V3TeSe5 (Cm)

This crystal was derived from TaTe2 (C2/m) by replacing 83.3% of the Te by Se in an ordered pattern, then replacing Ta by V.

Method
r2SCAN+D3(BJ): meta-GGA DFT (our DFT code), gave the structure
HSE06+D3(BJ): hybrid DFT (our DFT code), at the r2SCAN+D3(BJ) geometry
rVV10: plane-wave DFT (our DFT code), relaxed for itself

Computing times, on virtual CPUs of a shared AMD EPYC server
Method | k-points | One run
r2SCAN+D3(BJ) (our DFT code) | 9×9×4 | 3.9 min on 1 CPU
r2SCAN+D3(BJ) (VASP) | 9×9×4 | not given
rVV10 (our DFT code) | 9×9×4 | 94 s on 2 CPUs
HSE06+D3(BJ) (our DFT code) | 9×9×4 | 3.2 min on 12 CPUs
PBEsol+DMFT (w2dynamics) | 10×10×4 | not given
One run is the wall time to compute the 9-atom cell from scratch, at fixed geometry with those k-points, plus any analysis of its bands, orbitals and charges, which differs between methods. DMFT's k-points and times are for primitive cells, which can have fewer atoms, and one run covers its bands and all the iterations of its loop.

HSE06+D3(BJ) tends to make a metal's bands too wide and its moments too large, so a GGA is often nearer to measurement. The density of states is a broadened average over interpolated bands, and can be 20% or more from the value at the Fermi level itself. A review of the runs doubts the formation energy, density of states and volume per atom from r2SCAN+D3(BJ) (our DFT code) and HSE06+D3(BJ) (our DFT code), as a missing or small moment may come from starting with too little spin, or none.

Structure
The crystal is monoclinic (Cm). Its primitive cell in extended XYZ format, in Å:
9
Lattice="0 -3.3621 0 -6.7425 1.681 -0.0452 2.9929 0 -8.0365" pbc="T T T"
Se -4.452 -1.681 -5.695
Se 0.718 0 -2.447
Se -1.004 -1.681 -4.975
Se -1.774 -1.681 -0.155
Se -1.851 0 -7.941
Te -3.024 0 -3
V -6.667 -1.681 -0.055
V -0.977 -1.681 -2.354
V -2.71 0 -5.751

Properties
Property | Method and value
Formation energy (eV/atom) | r2SCAN+D3(BJ) gives −0.738, rVV10 gives −0.587
Volume per atom (Å³) | r2SCAN+D3(BJ) gives 20.29, rVV10 gives 21.28
Density of states at E_F (states/eV per atom) | r2SCAN+D3(BJ) gives 0.45, HSE06+D3(BJ) gives 0.22, rVV10 gives 0.56

It has no band gap in r2SCAN+D3(BJ), and the states at the Fermi level are mainly V d. It has none in HSE06+D3(BJ) either. Dynamical mean-field theory (PBEsol+DMFT in w2dynamics; U = 4.9 eV and J = 0.64 eV on V d; a static U of 3 eV on Se p and 2 eV on Te p) describes the paramagnet at 600 K. Such results depend on U and J, and some true Mott insulators stay metals. The paramagnet is a Fermi liquid. It has a mass enhancement of 1.5 and no large unscreened d moment.